Computed properties of Ba4BiI5 (Immm)

The starting structure is a calculated one from the Alexandria database (agm003657800).

How was it computed?
We optimised the atoms and lattice with plane-wave r2SCAN in VASP, keeping the symmetry. We then ran G0W0@r2SCAN (VASP) on the result. For comparison we relaxed it with PBEsol (VASP).

Computing times, on virtual CPUs of a shared Intel Xeon server
Method | k-points | One run
r2SCAN (VASP) | 5×5×5 | not given
r2SCAN (GPAW) | 5×5×5 | 30 min on 8 CPUs
PBEsol (VASP) | 5×5×5 | not given
r2SCAN+rVV10 (VASP) | 5×5×5 | not given
HSE06 (VASP) | 3×3×3 | not given
G0W0@r2SCAN (VASP) | 2×2×2 | not given
evGW@r2SCAN (VASP) | 2×2×2 | not given
One run is the wall time to compute the 10-atom cell from scratch, at fixed geometry with those k-points, plus any analysis of its bands, orbitals and charges, which differs between methods.

The G0W0@r2SCAN gap is rough, as its basis and k-mesh aren't fully converged. Spin-orbit coupling is left out of the properties listed below, though the crystal holds Bi and I. The formation energy's elemental references include the I2 molecule.

What does the calculation predict?
Property | r2SCAN | G0W0@r2SCAN | PBEsol
Band gap (eV) | 1.56 | 2.46 | 1.14
Formation energy (eV/atom) | −1.995 | n/a | −1.766
Volume per atom (Å³) | 49.76 | n/a | 47.07
Harmonic-mean electron mass (m_e) | 0.444 | n/a | 0.391
Harmonic-mean hole mass (m_e) | n/a | n/a | 0.50

In r2SCAN the gap is direct; the valence edge is mainly Bi p; the conduction edge is mainly Ba d. evGW@r2SCAN tends to overestimate gaps. The self-consistent evGW@r2SCAN in the program VASP gives a band gap of 2.78 eV.

What is known of its stability?
At 0 K, the machine-learned potential PET-OMat-S+D3(BJ) finds no imaginary vibration in a supercell of 20 atoms.

Where are the atoms?
The crystal is orthorhombic, Immm (No. 71), with a = 5.236 Å, b = 9.445 Å, c = 20.122 Å. Its sites are I 2d (0, 1/2, 0), 8l (0, 0.246, 0.3282); Ba 4i (0, 0, 0.1788), 4h (1/2, 0.244, 0); Bi 2a (0, 0, 0).